Trigonal CuFeGe2O6 from first principles

This crystal was derived from CuCrGe2O6 (R3; itself made from MnTiO3 by substitution) by replacing Cr by Fe.

PBE: plane-wave DFT (VASP), gave the structure
PET-OMat-S: machine-learned potential, relaxed for itself

Computing times, on virtual CPUs of a shared server
Method | k-points | One run
PBE (VASP) | 8×8×8 | 5.3 min on 8 CPUs
PET-OMat-S | n/a | under 1 s on 1 CPU
One run is the wall time to compute the 10-atom cell from scratch, at fixed geometry with those k-points, plus any analysis of its bands, orbitals and charges, which differs between methods.

The spins were started parallel, and another order may lie lower.

Trigonal, R3 (No. 146, hexagonal axes), with a = 5.029 Å, c = 14.197 Å
O 9b (0.3223, 0.3082, 0.2385), 9b (0.3489, 0.0555, 0.0872)
Fe 3a (0, 0, 0.6426)
Cu 3a (0, 0, 0.3804)
Ge 3a (0, 0, 0.1568), 3a (0, 0, 0.8433)

Fe has 6 O at 2.04 to 2.18 Å; Cu has 3 O at 2.00 Å; Ge has 6 O at 1.89 to 1.97 Å.

Property | Method and value
Band gap (eV) | PBE gives 0.14
Formation energy (eV/atom) | PBE gives −1.269
Spin moment per atom (μB) | PBE gives 0.50
Volume per atom (Å³) | PBE gives 10.36, PET-OMat-S gives 10.38

The PBE gap is so narrow that the bands may be crossed or inverted. The force field rigid-ion Morse disagrees on the volume per atom, giving 9.21 Å³.

At 0 K, PET-OMat-S finds it unstable against strain.